Computed properties of GaAlB2AsP3 (Pm)

GaAlB2AsP3 was derived from GaAlB2P4 (Pm; itself made from BP by substitution) by replacing 25% of the P by As in an ordered pattern.

How was it computed?
We optimised the atoms and lattice with plane-wave HSE06 in our DFT code, keeping the symmetry. For comparison we relaxed it with r2SCAN (our DFT code) and the machine-learned potential PET-OMat-S.

Computing times, on virtual CPUs of a shared AMD EPYC server
Method | k-points | One run
HSE06 (our DFT code) | 4×7×4 | 60 s on 2 CPUs
r2SCAN (our DFT code) | 4×7×4 | 40 s on 1 CPU
SCAN (GPAW) | 4×7×4 | not given
HLE17 (VASP) | 4×7×4 | not given
PET-OMat-S | n/a | under 1 s on 1 CPU
One run is the wall time to compute the 8-atom cell from scratch, at fixed geometry with those k-points, plus any analysis of its bands, orbitals and charges, which differs between methods.

The formation energy's elemental references include orthorhombic P.

Where are the atoms?
{"space_group": "Pm (No. 6)", "abc_angstrom": [6.171, 3.566, 6.309], "angles": [90, 109, 90], "sites": [["B", "1a", 0.5113, 0, 0.5089], ["B", "1b", 0.9945, 0.5, 0.51], ["Al", "1b", 0.502, 0.5, 0.0031], ["As", "1a", 0.132, 0, 0.4012], ["P", "1b", 0.6367, 0.5, 0.4045], ["P", "1a", 0.6117, 0, 0.8382], ["P", "1b", 0.1139, 0.5, 0.8385], ["Ga", "1a", 0.998, 0, 0.9957]]}

What is known of its stability?
At 0 K, HSE06 finds no imaginary vibration at the zone centre. Its HSE06 energy of mixing from GaAlB2P4 and GaAlB2As4 in the Pm structure is −33 meV/atom.

What does the calculation predict?
Property | Method and value
Band gap (eV) | HSE06 gives 1.20, r2SCAN gives 0.82
Formation energy (eV/atom) | HSE06 gives −0.240, r2SCAN gives −0.250, PET-OMat-S gives −0.173
Volume per atom (Å³) | HSE06 gives 16.41, r2SCAN gives 16.49, PET-OMat-S gives 16.72
Bulk modulus (GPa) | PET-OMat-S gives 101

In HSE06 the gap is indirect. PBEsol in our DFT code disagrees on the band gap, giving 0.34 eV.